Relaxed structures: Cs2P3

In Cs2P3, one Cs atom in 12 (10-fold site) was replaced by K, Ca or Ba. All runs used one cell of 30 atoms, in which the atoms and the lattice relaxed.

Cs2P3 (Fmmm), relaxed in PBEsol (GPAW):
{"group": "Fmmm", "cell": {"a": 9.356, "b": 9.893, "c": 15.001}, "sites": [["Cs", "8f", 0.25, 0.25, 0.25], ["Cs", "8h", 0, 0.2178, 0.5], ["P", "8i", 0, 0, 0.1446], ["P", "16n", 0.1995, 0, 0.0719]]}

K substituting for Cs (10-fold site) in Cs2P3 (Fmmm), 1 in 12, relaxed in PBEsol (GPAW):
{"group": "Fmm2", "cell": {"a": 15.084, "b": 27.72, "c": 9.841}, "sites": [["Cs", "4a", 0, 0, 0.0565], ["Cs", "8b", 0.25, 0.25, 0.0815], ["Cs", "8c", 0, 0.1654, 0.1136], ["Cs", "8c", 0, 0.1669, 0.5483], ["Cs", "16e", 0.2482, 0.0824, 0.0858], ["K", "4a", 0, 0, 0.6003], ["P", "8d", 0.1438, 0, 0.3411], ["P", "16e", 0.0715, 0.0973, 0.8286], ["P", "16e", 0.0715, 0.0672, 0.3412], ["P", "16e", 0.0716, 0.2322, 0.8314], ["P", "16e", 0.1435, 0.1648, 0.8314]]}
